Relaxed structures: CuCNS

In CuCNS, one C atom in 13 was replaced by B, Al or Ge. All runs used one cell of 52 atoms, in which the atoms and the lattice relaxed.

CuCNS (R3m), relaxed in r2SCAN+rVV10:
{"group": "R3m", "cell": {"a": 3.751, "c": 16.377}, "sites": [["C", "3a", 0, 0, 0.187], ["Cu", "3a", 0, 0, 0.0012], ["N", "3a", 0, 0, 0.1158], ["S", "3a", 0, 0, 0.2884]]}

B substituting for C in CuCNS (R3m), 1 in 13, spin-polarized, relaxed in r2SCAN:
{"group": "R3", "cell": {"a": 13.623, "c": 16.421}, "sites": [["B", "3a", 0, 0, 0.1123], ["C", "9b", 0.0258, 0.4357, 0.7755], ["C", "9b", 0.0533, 0.8688, 0.4448], ["C", "9b", 0.1025, 0.7432, 0.7772], ["C", "9b", 0.1827, 0.0524, 0.7754], ["Cu", "3a", 0, 0, 0.9247], ["Cu", "9b", 0.0261, 0.4358, 0.5897], ["Cu", "9b", 0.0513, 0.872, 0.2587], ["Cu", "9b", 0.1044, 0.7434, 0.5915], ["Cu", "9b", 0.1812, 0.0522, 0.5897], ["N", "3a", 0, 0, 0.0355], ["N", "9b", 0.0247, 0.4347, 0.7046], ["N", "9b", 0.0546, 0.8663, 0.3739], ["N", "9b", 0.1027, 0.7435, 0.7063], ["N", "9b", 0.1822, 0.0523, 0.7045], ["S", "3a", 0, 0, 0.2193], ["S", "9b", 0.0266, 0.4363, 0.8767], ["S", "9b", 0.0518, 0.8715, 0.5459], ["S", "9b", 0.1022, 0.7431, 0.8784], ["S", "9b", 0.1786, 0.0508, 0.8766]]}

B substituting for C in CuCNS (R3m), 1 in 13, spin-polarized, relaxed in PBEsol:
{"group": "R3", "cell": {"a": 13.509, "c": 16.342}, "sites": [["B", "3a", 0, 0, 0.112], ["C", "9b", 0.0264, 0.436, 0.7756], ["C", "9b", 0.0532, 0.8688, 0.4449], ["C", "9b", 0.1028, 0.743, 0.7772], ["C", "9b", 0.1833, 0.0526, 0.7755], ["Cu", "3a", 0, 0, 0.9237], ["Cu", "9b", 0.0261, 0.4358, 0.5897], ["Cu", "9b", 0.0514, 0.8717, 0.2589], ["Cu", "9b", 0.1042, 0.7433, 0.5914], ["Cu", "9b", 0.1812, 0.0522, 0.5896], ["N", "3a", 0, 0, 0.0345], ["N", "9b", 0.0254, 0.4352, 0.7039], ["N", "9b", 0.0545, 0.8665, 0.3733], ["N", "9b", 0.103, 0.7431, 0.7055], ["N", "9b", 0.1827, 0.0524, 0.7038], ["S", "3a", 0, 0, 0.2198], ["S", "9b", 0.0268, 0.4364, 0.8776], ["S", "9b", 0.0518, 0.8715, 0.5468], ["S", "9b", 0.1023, 0.743, 0.8792], ["S", "9b", 0.1787, 0.0508, 0.8774]]}

B substituting for C in CuCNS (R3m), 1 in 13, spin-polarized, relaxed in r2SCAN+rVV10:
{"group": "R3", "cell": {"a": 13.49, "c": 16.421}, "sites": [["B", "3a", 0, 0, 0.0415], ["C", "9b", 0.0259, 0.5902, 0.7101], ["C", "9b", 0.0523, 0.1827, 0.3785], ["C", "9b", 0.1023, 0.3591, 0.7119], ["C", "9b", 0.1848, 0.1313, 0.7091], ["Cu", "3a", 0, 0, 0.2289], ["Cu", "9b", 0.0277, 0.5897, 0.8954], ["Cu", "9b", 0.0523, 0.1813, 0.5639], ["Cu", "9b", 0.1025, 0.3594, 0.8973], ["Cu", "9b", 0.1799, 0.1284, 0.8947], ["N", "3a", 0, 0, 0.1183], ["N", "9b", 0.0258, 0.5898, 0.781], ["N", "9b", 0.0523, 0.1824, 0.4495], ["N", "9b", 0.1012, 0.3577, 0.7828], ["N", "9b", 0.1889, 0.134, 0.78], ["S", "3a", 0, 0, 0.9344], ["S", "9b", 0.0257, 0.5904, 0.6088], ["S", "9b", 0.0506, 0.1784, 0.2773], ["S", "9b", 0.103, 0.36, 0.6107], ["S", "9b", 0.1803, 0.1284, 0.608]]}

Al substituting for C in CuCNS (R3m), 1 in 13, spin-polarized, relaxed in r2SCAN:
52
Lattice="1.8603 7.7356 5.5741 -7.6401 -2.1003 5.489 5.7028 -5.4196 5.3829" pbc="T T T"
Cu 0.012 -0.008 0.022
N -0.077 -2.129 3.582
N -1.923 1.156 3.608
N 1.839 1.202 3.582
Cu 3.975 -2.205 5.35
Cu -3.806 -2.235 5.529
Cu 0.004 -2.076 5.466
Cu 1.848 1.112 5.462
Cu -1.937 1.154 5.498
Cu -0.067 4.488 5.566
S 0.024 -4.314 6.152
S 3.838 -4.312 6.161
S -5.711 -1.031 6.247
S -3.843 2.243 6.229
S -0.035 2.256 6.203
S -1.923 -1.038 6.264
S 1.861 -1.029 6.308
S 3.761 2.185 6.251
S 1.85 5.531 6.328
Al -3.824 -3.722 7.57
C -0.033 -4.306 7.812
C 3.814 -4.282 7.828
C -1.914 -0.975 7.928
C 5.696 -1.01 7.9
C -5.768 -0.948 7.909
C -4.018 2.183 7.88
C 0.106 2.186 7.855
C 3.791 2.26 7.911
C 1.776 -0.946 7.961
C 1.816 5.56 7.993
C -1.937 5.712 8.028
N -0.088 -4.275 8.977
N 0.236 2.137 9.01
N -4.174 2.158 9.034
N 5.633 -0.951 9.062
N -1.918 -0.939 9.093
N 1.813 -0.922 9.126
N 3.811 2.327 9.074
N -4.252 -3.773 9.238
N -1.942 5.823 9.187
Cu -0.058 -4.241 10.86
Cu -4.04 2.236 10.928
Cu 0.111 2.229 10.899
Cu -1.954 -0.944 10.98
Cu 1.873 -0.938 11.009
Cu 3.792 2.345 10.959
S -1.959 3.208 11.174
S -1.905 -3.156 11.725
S -0.04 0.096 11.76
S 3.761 0.161 11.752
C -0.06 0.158 13.419
N -0.069 0.205 14.583

Al substituting for C in CuCNS (R3m), 1 in 13, spin-polarized, relaxed in PBEsol:
52
Lattice="1.838 7.6567 5.5398 -7.5722 -2.0784 5.4624 5.659 -5.3783 5.3607" pbc="T T T"
Cu 0.011 -0.011 0.018
N -0.061 -2.119 3.571
N -1.907 1.129 3.596
N 1.826 1.197 3.574
N 3.274 -1.597 3.782
Cu 3.918 -2.178 5.337
Cu 0.005 -2.073 5.435
Cu 1.835 1.111 5.435
Cu -3.776 -2.198 5.492
Cu -1.92 1.134 5.465
Cu -0.064 4.434 5.53
S 0.033 -4.283 6.109
S 3.813 -4.277 6.115
S -5.662 -1.025 6.201
S -1.898 -1.038 6.214
S -3.809 2.216 6.182
S -0.037 2.228 6.159
S 3.735 2.16 6.201
S 1.844 -1.019 6.257
S 1.836 5.47 6.271
Al -3.767 -3.623 7.599
C -0.03 -4.276 7.773
C 3.788 -4.262 7.786
C -3.961 2.165 7.84
C 0.086 2.162 7.816
C -1.899 -0.994 7.883
C 5.665 -1.02 7.856
C -5.714 -0.937 7.867
C 1.739 -0.936 7.915
C 3.761 2.231 7.865
C 1.808 5.496 7.941
C -1.925 5.632 7.971
N -0.085 -4.248 8.945
N 5.602 -0.964 9.024
N -4.095 2.149 9.003
N 0.201 2.118 8.98
N 3.776 2.293 9.036
N -1.908 -0.963 9.056
N 1.783 -0.921 9.086
N -1.934 5.725 9.139
Cu -0.05 -4.218 10.81
Cu 0.097 2.204 10.848
Cu -1.932 -0.954 10.923
Cu 1.857 -0.949 10.948
Cu -3.979 2.221 10.876
Cu 3.764 2.304 10.902
S -1.933 3.175 11.174
S -1.883 -3.142 11.65
S -0.038 0.083 11.682
S 3.732 0.14 11.667
C -0.063 0.144 13.344
N -0.072 0.19 14.515

Al substituting for C in CuCNS (R3m), 1 in 13, spin-polarized, relaxed in r2SCAN+rVV10:
52
Lattice="1.8279 7.671 5.5856 -7.5778 -2.0664 5.5013 5.6314 -5.3515 5.3528" pbc="T T T"
Cu 0.016 -0.004 0.021
N -0.103 -2.092 3.579
N -1.919 1.164 3.615
N 1.805 1.206 3.581
N 3.277 -1.65 3.717
Cu 3.902 -2.158 5.31
Cu -3.782 -2.196 5.531
Cu -0.01 -2.033 5.456
Cu 1.81 1.11 5.454
Cu -1.936 1.153 5.497
Cu -0.081 4.462 5.564
S 0.019 -4.254 6.141
S 3.792 -4.251 6.138
S -3.818 2.229 6.248
S -0.048 2.247 6.202
S 3.707 2.171 6.249
S -5.66 -1.009 6.261
S -1.912 -1.017 6.27
S 1.846 -1.016 6.303
S 1.821 5.489 6.339
Al -3.82 -3.696 7.561
C -0.05 -4.241 7.8
C 3.759 -4.211 7.804
C 5.606 -0.984 7.874
C -5.729 -0.917 7.921
C -1.909 -0.94 7.932
C -4.005 2.175 7.898
C 0.099 2.177 7.852
C 3.738 2.255 7.907
C 1.748 -0.924 7.956
C 1.77 5.523 8.003
C -1.932 5.682 8.05
N -0.119 -4.203 8.964
N 5.537 -0.912 9.035
N 0.236 2.127 9.008
N -4.176 2.159 9.05
N -1.923 -0.895 9.097
N 1.777 -0.891 9.121
N 3.755 2.331 9.07
N -1.946 5.807 9.209
Cu -0.09 -4.172 10.841
Cu -4.03 2.24 10.938
Cu 0.11 2.217 10.889
Cu 3.733 2.35 10.949
Cu -1.967 -0.906 10.977
Cu 1.833 -0.902 10.998
S -1.95 3.19 11.166
S -1.922 -3.103 11.712
S 3.7 0.187 11.745
S -0.065 0.111 11.762
C -0.089 0.187 13.419
N -0.104 0.245 14.583

Ge substituting for C in CuCNS (R3m), 1 in 13, relaxed in r2SCAN:
52
Lattice="1.9351 7.649 5.4385 -7.5841 -2.228 5.444 5.7473 -5.5247 5.5443" pbc="T T T"
Cu -0.013 -0.003 0.013
N 0.003 -2.223 3.611
N -1.809 1.043 3.612
N 1.895 1.079 3.581
Cu -3.788 -2.054 5.368
Cu 0.062 -2.22 5.493
Cu 3.914 -2.176 5.505
Cu 1.919 1.047 5.465
Cu -1.824 1.056 5.498
Cu 0.022 4.317 5.485
S -3.767 2.169 6.118
S 0.084 -4.415 6.239
S -5.719 -1.088 6.198
S -1.859 -1.134 6.24
S 1.96 -1.133 6.242
S 3.828 2.145 6.206
S 1.883 5.463 6.225
S 3.851 -4.425 6.332
S 0.049 2.149 6.296
Ge -3.22 -4.6 7.647
C -3.916 2.08 7.768
C -1.874 5.639 7.761
C 0.109 -4.411 7.901
C -5.699 -1.119 7.861
C -1.857 -1.149 7.904
C 1.94 -1.129 7.904
C 3.85 2.166 7.868
C 1.921 5.438 7.886
C 3.89 -4.49 7.992
C 5.775 -1.158 7.977
C 0.152 2.091 7.958
N -4.038 1.99 8.922
N -1.851 5.775 8.917
N 3.884 2.161 9.032
N 0.094 -4.42 9.065
N -1.831 -1.164 9.068
N 5.77 -1.213 9.14
N 1.942 -1.142 9.069
N 0.238 2.039 9.119
N -3.915 -4.648 9.167
Cu -3.924 2.051 10.808
Cu 0.051 -4.443 10.947
Cu 3.937 2.153 10.913
Cu -1.83 -1.177 10.955
Cu 1.944 -1.152 10.955
Cu -0.023 2.227 11.05
S -2.056 3.332 11.068
S 0.057 -0.064 11.729
S 3.858 -0.05 11.654
S -1.821 -3.344 11.756
C 0.089 -0.134 13.391
N 0.11 -0.165 14.554

Ge substituting for C in CuCNS (R3m), 1 in 13, relaxed in PBEsol:
52
Lattice="1.9162 7.5829 5.4183 -7.5147 -2.2065 5.4223 5.69 -5.471 5.5157" pbc="T T T"
Cu -0.013 -0.002 0.012
N 0.008 -2.197 3.607
N -1.807 1.028 3.607
N 1.882 1.068 3.576
Cu -3.752 -2.044 5.347
Cu 1.898 1.042 5.442
Cu 0.052 -2.194 5.471
Cu 3.873 -2.164 5.496
Cu -1.819 1.049 5.474
Cu 0.022 4.291 5.463
S -3.739 2.153 6.085
S 0.077 -4.367 6.201
S -5.663 -1.082 6.16
S -1.847 -1.121 6.203
S 1.94 -1.121 6.201
S 0.043 2.135 6.242
S 3.786 2.129 6.172
S 1.87 5.419 6.189
S 3.81 -4.385 6.288
Ge -3.149 -4.551 7.621
C -3.875 2.073 7.739
C -1.861 5.585 7.732
C -5.642 -1.11 7.827
C 3.808 2.16 7.838
C 0.089 -4.369 7.868
C -1.849 -1.142 7.87
C 1.915 -1.112 7.867
C 5.725 -1.133 7.94
C 0.145 2.077 7.907
C 1.908 5.397 7.855
C 3.842 -4.455 7.951
N -3.988 1.99 8.902
N -1.84 5.711 8.897
N 0.073 -4.381 9.04
N -1.827 -1.155 9.042
N 1.915 -1.123 9.039
N 3.839 2.16 9.009
N -3.861 -4.614 9.142
N 5.718 -1.181 9.11
N 0.227 2.028 9.075
Cu -3.885 2.037 10.768
Cu 0.043 -4.4 10.903
Cu -1.823 -1.16 10.909
Cu 1.919 -1.134 10.906
Cu 3.887 2.139 10.871
Cu 0.001 2.19 10.98
S -2.028 3.297 11.021
S 3.816 -0.042 11.592
S -1.808 -3.308 11.694
S 0.047 -0.057 11.664
C 0.075 -0.114 13.331
N 0.094 -0.14 14.502

Ge substituting for C in CuCNS (R3m), 1 in 13, relaxed in r2SCAN+rVV10:
52
Lattice="1.9165 7.567 5.4307 -7.5108 -2.2095 5.4437 5.6911 -5.472 5.5458" pbc="T T T"
N -0.002 -2.209 3.616
N -1.781 1.036 3.611
N 1.875 1.061 3.585
Cu -3.75 -2.021 5.362
Cu 0.062 -2.207 5.491
Cu 3.875 -2.158 5.484
Cu -1.801 1.039 5.492
Cu 1.899 1.03 5.462
Cu 0.021 4.263 5.474
Cu 5.677 -5.472 5.558
S -3.727 2.141 6.115
S 0.087 -4.379 6.241
S -5.665 -1.079 6.202
S -1.838 -1.129 6.243
S 1.941 -1.129 6.242
S 3.792 2.117 6.204
S 1.861 5.406 6.222
S 3.813 -4.373 6.334
S 0.052 2.123 6.302
Ge -3.202 -4.539 7.634
C -3.886 2.046 7.762
C -1.854 5.587 7.754
C 0.114 -4.372 7.903
C -5.644 -1.113 7.864
C -1.835 -1.14 7.905
C 1.921 -1.127 7.903
C 3.817 2.137 7.866
C 1.899 5.374 7.883
C 3.857 -4.441 7.993
C 5.713 -1.157 7.973
C 0.161 2.059 7.962
N -4.02 1.948 8.914
N -1.829 5.734 8.91
N 3.853 2.13 9.029
N 0.097 -4.381 9.067
N -1.807 -1.154 9.07
N 5.707 -1.216 9.137
N 1.923 -1.142 9.068
N 0.254 2 9.123
N -3.905 -4.602 9.151
Cu -3.903 2.012 10.795
Cu 0.051 -4.403 10.942
Cu 1.922 -1.148 10.949
Cu 3.905 2.121 10.904
Cu -1.807 -1.172 10.95
Cu -0.019 2.196 11.046
S -2.044 3.291 11.041
S 0.057 -0.067 11.729
S 3.82 -0.059 11.65
S -1.806 -3.319 11.752
C 0.09 -0.144 13.39
N 0.111 -0.179 14.554
